Computed properties of CuNiBi2In8 (I4/mmm)

CuNiBi2In8 was modelled from NiAgIn4 (P4/mmm) by replacing Ag by Bi, then replacing 50% of the Ni by Cu in an ordered pattern.

Method
We optimised the atoms and lattice with plane-wave r2SCAN, keeping the symmetry. For comparison we relaxed it with the hybrid HSE06 and PBEsol.

Computing times, on virtual CPUs of a shared Intel Xeon server
Method | k-points | One run
r2SCAN | 5×5×5 | 2.2 min on 1 CPU
PBEsol | 5×5×5 | 79 s on 1 CPU
r2SCAN+rVV10 | 5×5×5 | 80 s on 1 CPU
HSE06 | 5×5×5 | 2 min on 8 CPUs
One run is the wall time to compute the 12-atom cell from scratch, at fixed geometry with those k-points, plus any analysis of its bands, orbitals and charges, which differs between methods.

The properties listed below are for a state with no moment on Ni. HSE06 tends to make a metal's bands too wide and its moments too large, so a GGA is often nearer to measurement. The density of states is a broadened average over interpolated bands, and can be 20% or more from the value at the Fermi level itself.

Properties
Formation energy (eV/atom): r2SCAN gives −0.027, HSE06 gives −0.022, PBEsol gives 0.005
Volume per atom (Å³): r2SCAN gives 25.83, HSE06 gives 26.02, PBEsol gives 25.26
Bulk modulus (GPa): PBEsol gives 54
Density of states within 0.4 eV of E_F (states/eV per atom): r2SCAN gives 0.43, HSE06 gives 0.38, PBEsol gives 0.45
Shear modulus (GPa): PBEsol gives 14
Debye temperature from elasticity (K): PBEsol gives 152

It has no band gap in r2SCAN. It has none in HSE06 either.

Stability
At 0 K, PBEsol finds no imaginary vibration at the zone centre.

Structure
The crystal is tetragonal (I4/mmm). Its primitive cell in POSCAR format:
CuNiBi2In8
1.0
-4.4717 4.4717 0
-4.4717 -4.4717 0
4.4717 0 7.7508
Cu Ni Bi In
1 1 2 8
Direct
0 0 0
0.5 0.5 0
0.25 0.75 0.5
0.75 0.25 0.5
0.3531 0.8465 0.1996
0.8465 0.3531 0.1996
0.6469 0.1535 0.8004
0.1535 0.6469 0.8004
0.8465 0.8465 0.1996
0.3531 0.3531 0.1996
0.1535 0.1535 0.8004
0.6469 0.6469 0.8004